Relaxed structures: MgCd4S3Te2

Films of MgCd4S3Te2 with (100) faces were cut to different thicknesses. Each has the bulk's composition, and bare surfaces. Indices refer to the conventional cell of the ordered crystal (I-4m2). The in-plane lattice was held at the bulk's, and all atoms relaxed.

MgCd4S3Te2 (I-4m2), relaxed in r2SCAN+D3(BJ)-ATM:
{"group": "I-4m2", "cell": {"a": 4.349, "c": 29.969}, "sites": [["Cd", "4e", 0, 0, 0.1148], ["Cd", "4e", 0, 0, 0.2947], ["Mg", "2b", 0, 0, 0.5], ["S", "2c", 0, 0.5, 0.25], ["S", "4f", 0, 0.5, 0.6603], ["Te", "4f", 0, 0.5, 0.0562]]}

The (100) surface of MgCd4S3Te2 (I-4m2), 4.3 Å film, relaxed in HSE06:
20
Lattice="4.3542 0 0 0 30.3813 0 0 0 15.1581" pbc="T T F"
Te 0 1.041 5.709
Te 0 13.823 5.847
S 0 19.156 6.726
S 0 25.825 6.686
S 0 7.3 6.933
Cd 2.177 12.527 6.913
Mg 2.177 0.171 7.066
Cd 2.177 24.731 7.221
Cd 0 3.107 7.535
Cd 2.177 6.25 7.518
Cd 2.177 18.298 7.623
Cd 0 21.441 7.64
Cd 0 9.54 7.937
Mg 0 15.362 8.092
S 2.177 22.49 8.225
Cd 0 27.717 8.245
S 2.177 3.965 8.432
S 2.177 10.634 8.472
Te 2.177 29.014 9.311
Te 2.177 16.231 9.449

The (100) surface of MgCd4S3Te2 (I-4m2), 4.3 Å film, relaxed in PBEsol:
20
Lattice="4.3163 0 0 0 30.0562 0 0 0 15.1581" pbc="T T F"
Te 0 1.068 5.719
Te 0 13.63 5.843
S 0 25.53 6.641
S 0 18.956 6.664
S 0 7.212 6.9
Cd 2.158 12.382 6.964
Mg 2.158 0.211 7.118
Cd 2.158 24.455 7.227
Cd 2.158 6.177 7.527
Cd 0 3.091 7.561
Cd 2.158 18.119 7.597
Cd 0 21.206 7.631
Cd 0 9.426 7.931
Mg 0 15.239 8.04
Cd 0 27.41 8.194
S 2.158 22.24 8.258
S 2.158 3.928 8.495
S 2.158 10.502 8.517
Te 2.158 28.658 9.315
Te 2.158 16.096 9.439

The (100) surface of MgCd4S3Te2 (I-4m2), 4.3 Å film, relaxed in r2SCAN:
20
Lattice="4.3643 0 0 0 30.1556 0 0 0 15.1581" pbc="T T F"
Te 0 1.052 5.72
Te 0 13.701 5.849
S 0 19.011 6.667
S 0 25.615 6.651
S 0 7.229 6.906
Cd 2.182 12.433 6.944
Mg 2.182 0.198 7.084
Cd 2.182 24.543 7.223
Cd 2.182 6.202 7.525
Cd 0 3.099 7.57
Cd 2.182 18.177 7.588
Cd 0 21.28 7.633
Cd 0 9.466 7.935
Mg 0 15.275 8.074
Cd 0 27.511 8.214
S 2.182 22.307 8.252
S 2.182 3.933 8.491
S 2.182 10.538 8.507
Te 2.182 28.779 9.309
Te 2.182 16.13 9.438

The (100) surface of MgCd4S3Te2 (I-4m2), 4.3 Å film, relaxed in r2SCAN+D3(BJ)-ATM:
20
Lattice="4.3483 0 0 0 29.9796 0 0 0 15.1581" pbc="T T F"
Te 0 1.028 5.687
Te 0 13.662 5.835
S 0 18.866 6.662
S 0 25.489 6.659
S 0 7.179 6.912
Cd 2.174 12.392 6.938
Mg 2.174 0.202 7.073
Cd 2.174 24.409 7.234
Cd 2.174 6.145 7.536
Cd 0 3.052 7.556
Cd 2.174 18.042 7.602
Cd 0 21.135 7.622
Cd 0 9.42 7.924
Mg 0 15.192 8.085
S 2.174 22.168 8.246
Cd 0 27.382 8.22
S 2.174 3.876 8.496
S 2.174 10.499 8.499
Te 2.174 28.652 9.323
Te 2.174 16.017 9.471

The (100) surface of MgCd4S3Te2 (I-4m2), 6.5 Å film, relaxed in HSE06:
30
Lattice="4.3542 0 0 0 30.3813 0 0 0 17.3161" pbc="T T F"
Te 0 1.79 6.123
Te 0 13.483 6.216
S 0 7.455 6.46
S 0 19.928 6.452
S 0 25.571 6.486
Mg 2.177 0.349 6.761
Cd 2.177 18.777 6.845
Cd 2.177 6.332 6.899
Cd 2.177 12 6.942
Cd 2.177 24.444 6.912
Cd 0 3.083 8.658
S 2.177 4.52 8.658
Cd 0 8.746 8.658
S 2.177 10.169 8.658
Mg 0 14.872 8.658
Te 2.177 16.633 8.658
Cd 0 21.208 8.658
S 2.177 22.619 8.658
Cd 0 26.91 8.658
Te 2.177 28.726 8.658
Cd 2.177 6.332 10.417
Cd 2.177 12 10.374
Cd 2.177 24.444 10.404
Cd 2.177 18.777 10.472
Mg 2.177 0.349 10.555
S 0 25.571 10.83
S 0 7.455 10.856
S 0 19.928 10.864
Te 0 13.483 11.1
Te 0 1.79 11.193

The (100) surface of MgCd4S3Te2 (I-4m2), 6.5 Å film, relaxed in PBEsol:
30
Lattice="4.3163 0 0 0 30.0562 0 0 0 17.3161" pbc="T T F"
Te 0 1.811 6.121
Te 0 13.325 6.21
S 0 19.741 6.444
S 0 7.385 6.454
S 0 25.301 6.479
Mg 2.158 0.355 6.79
Cd 2.158 18.607 6.898
Cd 2.158 6.279 6.951
Cd 2.158 11.874 6.995
Cd 2.158 24.192 6.961
Cd 0 3.024 8.658
S 2.158 4.45 8.658
Cd 0 8.62 8.658
S 2.158 10.026 8.658
Mg 0 14.682 8.658
Te 2.158 16.454 8.658
Cd 0 20.957 8.658
S 2.158 22.352 8.658
Cd 0 26.585 8.658
Te 2.158 28.384 8.658
Cd 2.158 11.874 10.322
Cd 2.158 6.279 10.366
Cd 2.158 18.607 10.418
Cd 2.158 24.192 10.355
Mg 2.158 0.355 10.526
S 0 25.301 10.837
S 0 7.385 10.862
S 0 19.741 10.872
Te 0 13.325 11.106
Te 0 1.811 11.195

The (100) surface of MgCd4S3Te2 (I-4m2), 6.5 Å film, relaxed in r2SCAN:
30
Lattice="4.3643 0 0 0 30.1556 0 0 0 17.3161" pbc="T T F"
Te 0 1.792 6.108
Te 0 13.369 6.215
S 0 7.397 6.438
S 0 19.803 6.432
S 0 25.381 6.474
Mg 2.182 0.358 6.755
Cd 2.182 6.291 6.904
Cd 2.182 18.67 6.859
Cd 2.182 24.27 6.923
Cd 2.182 11.898 6.961
Cd 0 3.051 8.658
S 2.182 4.476 8.658
Cd 0 8.644 8.658
S 2.182 10.051 8.658
Mg 0 14.758 8.658
Te 2.182 16.513 8.658
Cd 0 21.042 8.658
S 2.182 22.436 8.658
Cd 0 26.698 8.658
Te 2.182 28.511 8.658
Cd 2.182 6.291 10.412
Cd 2.182 11.898 10.355
Cd 2.182 24.27 10.393
Cd 2.182 18.67 10.457
Mg 2.182 0.358 10.561
S 0 25.381 10.843
S 0 7.397 10.878
S 0 19.803 10.884
Te 0 13.369 11.101
Te 0 1.792 11.208

The (100) surface of MgCd4S3Te2 (I-4m2), 6.5 Å film, relaxed in r2SCAN+D3(BJ)-ATM:
30
Lattice="4.3483 0 0 0 29.9796 0 0 0 17.3161" pbc="T T F"
Te 0 1.797 6.104
Te 0 13.294 6.214
S 0 7.358 6.429
S 0 19.698 6.425
S 0 25.239 6.468
Mg 2.174 0.36 6.755
Cd 2.174 6.249 6.899
Cd 2.174 18.561 6.858
Cd 2.174 24.124 6.921
Cd 2.174 11.82 6.962
Cd 0 3.027 8.658
S 2.174 4.449 8.658
Cd 0 8.579 8.658
S 2.174 9.982 8.658
Mg 0 14.665 8.658
Te 2.174 16.416 8.658
Cd 0 20.913 8.658
S 2.174 22.302 8.658
Cd 0 26.538 8.658
Te 2.174 28.349 8.658
Cd 2.174 6.249 10.417
Cd 2.174 11.82 10.354
Cd 2.174 24.124 10.395
Cd 2.174 18.561 10.458
Mg 2.174 0.36 10.562
S 0 25.239 10.848
S 0 7.358 10.887
S 0 19.698 10.892
Te 0 13.294 11.102
Te 0 1.797 11.213

The (100) surface of MgCd4S3Te2 (I-4m2), 8.6 Å film, relaxed in HSE06:
40
Lattice="4.3542 0 0 0 30.3813 0 0 0 19.4742" pbc="T T F"
Te 0 1.798 6.125
Te 0 13.366 6.067
S 0 20.001 6.318
S 0 25.512 6.434
S 0 7.483 6.552
Cd 2.177 18.881 6.786
Mg 2.177 0.438 6.964
Cd 2.177 24.439 6.998
Cd 2.177 6.413 7.126
Cd 2.177 12.06 7.101
Mg 0 15.013 8.278
Te 2.177 16.717 8.538
Cd 0 21.241 8.51
Cd 0 26.966 8.476
Cd 0 3.183 8.559
Cd 0 8.903 8.624
S 2.177 22.615 8.709
S 2.177 4.572 8.829
S 2.177 10.285 8.845
Te 2.177 28.735 8.756
S 0 19.763 10.645
S 0 25.476 10.629
Te 0 13.545 10.719
S 0 7.425 10.765
Te 0 1.526 10.936
Cd 2.177 18.374 10.915
Cd 2.177 24.094 10.85
Cd 2.177 6.05 10.964
Cd 2.177 11.775 10.998
Mg 2.177 30.203 11.196
Cd 0 21.604 12.348
Cd 0 27.25 12.373
Cd 0 9.248 12.476
Mg 0 15.629 12.51
Cd 0 3.69 12.688
S 2.177 22.674 12.923
S 2.177 10.322 13.041
S 2.177 4.811 13.156
Te 2.177 16.988 13.349
Te 2.177 28.557 13.407

The (100) surface of MgCd4S3Te2 (I-4m2), 8.6 Å film, relaxed in PBEsol:
40
Lattice="4.3163 0 0 0 30.0562 0 0 0 19.4742" pbc="T T F"
Te 0 1.806 6.095
Te 0 13.203 6.073
S 0 19.797 6.352
S 0 25.217 6.441
S 0 7.429 6.532
Cd 2.158 18.703 6.893
Mg 2.158 0.467 7.02
Cd 2.158 24.178 7.076
Cd 2.158 6.385 7.166
Cd 2.158 11.944 7.163
Mg 0 14.833 8.287
Cd 0 3.157 8.514
Cd 0 20.997 8.542
Cd 0 26.65 8.475
Cd 0 8.801 8.615
Te 2.158 16.542 8.612
S 2.158 4.52 8.813
S 2.158 22.351 8.753
Te 2.158 28.398 8.765
S 2.158 10.157 8.864
S 0 25.185 10.61
S 0 7.322 10.721
Te 0 13.37 10.71
S 0 19.548 10.662
Te 0 1.514 10.863
Cd 2.158 5.969 10.932
Cd 2.158 23.829 10.859
Cd 2.158 11.622 10.999
Cd 2.158 18.185 10.96
Mg 2.158 29.862 11.187
Cd 0 21.413 12.308
Cd 0 26.972 12.311
Cd 0 9.15 12.398
Mg 0 15.495 12.455
Cd 0 3.674 12.581
S 2.158 22.457 12.942
S 2.158 10.189 13.033
S 2.158 4.769 13.122
Te 2.158 16.834 13.379
Te 2.158 28.231 13.402

The (100) surface of MgCd4S3Te2 (I-4m2), 8.6 Å film, relaxed in r2SCAN:
40
Lattice="4.3643 0 0 0 30.1556 0 0 0 19.4742" pbc="T T F"
Te 0 1.798 6.102
Te 0 13.255 6.071
S 0 19.884 6.3
S 0 25.303 6.419
S 0 7.432 6.52
Cd 2.182 18.784 6.807
Mg 2.182 0.446 6.949
Cd 2.182 24.253 7.02
Cd 2.182 6.384 7.129
Cd 2.182 11.969 7.122
Mg 0 14.902 8.286
Cd 0 3.158 8.547
Te 2.182 16.602 8.539
Cd 0 21.075 8.518
Cd 0 26.748 8.468
Cd 0 8.824 8.61
S 2.182 22.428 8.729
Te 2.182 28.515 8.744
S 2.182 4.533 8.823
S 2.182 10.186 8.857
S 0 25.264 10.617
S 0 7.35 10.745
Te 0 13.437 10.73
S 0 19.61 10.651
Te 0 1.524 10.935
Cd 2.182 18.235 10.927
Cd 2.182 23.902 10.864
Cd 2.182 5.997 10.956
Cd 2.182 11.67 11.006
Mg 2.182 29.979 11.188
Cd 0 21.462 12.345
Cd 0 27.047 12.352
Cd 0 9.176 12.454
Mg 0 15.524 12.525
Cd 0 3.707 12.667
S 2.182 22.51 12.954
S 2.182 10.225 13.055
S 2.182 4.806 13.174
Te 2.182 16.875 13.373
Te 2.182 28.333 13.403

The (100) surface of MgCd4S3Te2 (I-4m2), 8.6 Å film, relaxed in r2SCAN+D3(BJ)-ATM:
40
Lattice="4.3483 0 0 0 29.9796 0 0 0 19.4742" pbc="T T F"
Te 0 1.806 6.121
Te 0 13.16 6.061
S 0 19.783 6.273
S 0 25.171 6.41
S 0 7.38 6.526
Cd 2.174 18.682 6.791
Mg 2.174 0.456 6.976
Cd 2.174 24.12 7.018
Cd 2.174 6.333 7.149
Cd 2.174 11.884 7.13
Mg 0 14.808 8.265
Te 2.174 16.504 8.517
Cd 0 20.954 8.497
Cd 0 26.596 8.469
Cd 0 3.134 8.577
Cd 0 8.763 8.616
S 2.174 22.298 8.721
Te 2.174 28.355 8.766
S 2.174 4.502 8.855
S 2.174 10.117 8.871
S 0 19.492 10.619
S 0 25.106 10.603
Te 0 13.365 10.708
S 0 7.308 10.753
Cd 2.174 18.124 10.897
Cd 2.174 23.753 10.858
Te 0 1.514 10.957
Cd 2.174 5.964 10.977
Cd 2.174 11.606 11.006
Mg 2.174 29.798 11.21
Cd 0 21.323 12.325
Cd 0 26.874 12.344
Cd 0 9.13 12.457
Mg 0 15.446 12.498
Cd 0 3.692 12.683
S 2.174 22.37 12.949
S 2.174 10.182 13.064
S 2.174 4.794 13.201
Te 2.174 16.796 13.353
Te 2.174 28.15 13.414
